Computed properties of InGa3AlSb5 (Imm2)

The starting structure is that of GaSb (F-43m), with 1/5 of the Ga replaced by In and 1/5 of the Ga replaced by Al in one ordered arrangement.

We optimised the atoms and lattice with plane-wave PBE in VASP, keeping the symmetry. We then ran r2SCAN (VASP) on the result. For comparison we relaxed it with the machine-learned potential MACE-MPA-0.

Computing times, on virtual CPUs of a shared server
Method | k-points | One run
PBE (VASP) | 5×5×5 | 4.6 min on 1 CPU
r2SCAN (VASP) | 5×5×5 | 9.1 min on 2 CPUs
MACE-MPA-0 | n/a | under 1 s on 1 CPU
One run is the wall time to compute the 10-atom cell from scratch, at fixed geometry with those k-points, plus any analysis of its bands, orbitals and charges, which differs between methods.

The crystal is orthorhombic (Imm2). Its primitive cell in POSCAR format:
InGa3AlSb5
1.0
-4.4688 0 0
0 -4.4707 0
-2.2344 -2.2354 15.6897
Al Ga In Sb
1 3 1 5
Direct
0.1987 0.1987 0.6027
0.0039 0.0039 0.9923
0.7963 0.7963 0.4075
0.6011 0.6011 0.7978
0.4 0.4 0.1999
0.9555 0.4555 0.089
0.3446 0.8446 0.3107
0.7474 0.2474 0.5051
0.1499 0.6499 0.7001
0.5525 0.0525 0.8949

Al has 4 Sb at 2.71 Å; In has 4 Sb at 2.83 Å; Ga has 4 Sb at 2.70 to 2.71 Å.

Property | Method and value
Band gap (eV) | PBE gives 0.00, r2SCAN gives 0.20
Formation energy (eV/atom) | PBE gives −0.137, MACE-MPA-0 gives −0.150
Volume per atom (Å³) | PBE gives 31.35, MACE-MPA-0 gives 30.98
Bulk modulus (GPa) | PBE gives 44, MACE-MPA-0 gives 48
Highest TO phonon at Γ (cm⁻¹) | PBE gives 310, MACE-MPA-0 gives 287

It has no band gap in PBE.

At 0 K, PBE finds no imaginary vibration at the zone centre.